InGa6P7 (R3)

The starting structure is that of GaP (F-43m), with 1/7 of the Ga replaced by In in one ordered arrangement.

Our DFT code relaxed the cell in HSE06, with our DFT code's soft PAW datasets, plane waves to 420 eV, Gaussian smearing of 0.02 eV. A copy was also relaxed with the machine-learned potential MACE-MPA-0 and PBEsol (our DFT code).

Computing times, on virtual CPUs of a shared Intel Xeon server
Method | k-points | One run
HSE06 (our DFT code) | 4×4×4 | 2.8 min on 4 CPUs
HSE06 (VASP) | 2×2×2 | not given
PBEsol (our DFT code) | 4×4×4 | 62 s on 1 CPU
r2SCAN (our DFT code) | 4×4×4 | 1.7 min on 1 CPU
rSCAN (GPAW) | 4×4×4 | not given
DD-r2SCANH (VASP) | 2×2×2 | not given
MACE-MPA-0 | n/a | under 1 s on 1 CPU
One run is the wall time to compute the 14-atom cell from scratch, at fixed geometry with those k-points, plus any analysis of its bands, orbitals and charges, which differs between methods. One run of DD-r2SCANH (VASP) leaves out the run for its permittivity. Semilocal runs correct the energies, forces and stresses of HSE06 (VASP) for a coarse k-mesh, and a single run's time leaves them out.

The formation energy's elemental references include orthorhombic P. The hardness isn't simulated, but is estimated as 0.151 times the shear modulus, by Teter's empirical rule. In tests on known covalent crystals, that was typically within 20% of the measured hardness, and at times 50% off. It leaves out the hardening of real samples by alloying, dopants and other defects.

data_InGa6P7
_symmetry_space_group_name_H-M 'R3'
_symmetry_Int_Tables_number 146
_cell_length_a 10.335
_cell_length_b 10.335
_cell_length_c 9.573
_cell_angle_alpha 90
_cell_angle_beta 90
_cell_angle_gamma 120
loop_
_atom_site_label
_atom_site_fract_x
_atom_site_fract_y
_atom_site_fract_z
P1 0.4676 0.082 0.1376
P2 0.1924 0.2383 0.129
P3 0 0 0.4507
Ga1 0.2378 0.0458 0.0512
Ga2 0.0963 0.6209 0.0438
In1 0 0 0.7147

In has 4 P at 2.52 to 2.53 Å; Ga has 4 P at 2.36 to 2.38 Å.

Property | HSE06 | MACE-MPA-0 | PBEsol
Formation energy (eV/atom) | −0.484 | −0.393 | −0.375
Mean static permittivity | n/a | n/a | 13.0
Bulk modulus (GPa) | n/a | 79 | 82
Vickers hardness estimate (GPa) | n/a | 6.2 | 7.4
Mean electronic permittivity | n/a | n/a | 10.79
Shear modulus (GPa) | n/a | 41 | 49

At 0 K, PBEsol finds no imaginary vibration at the zone centre.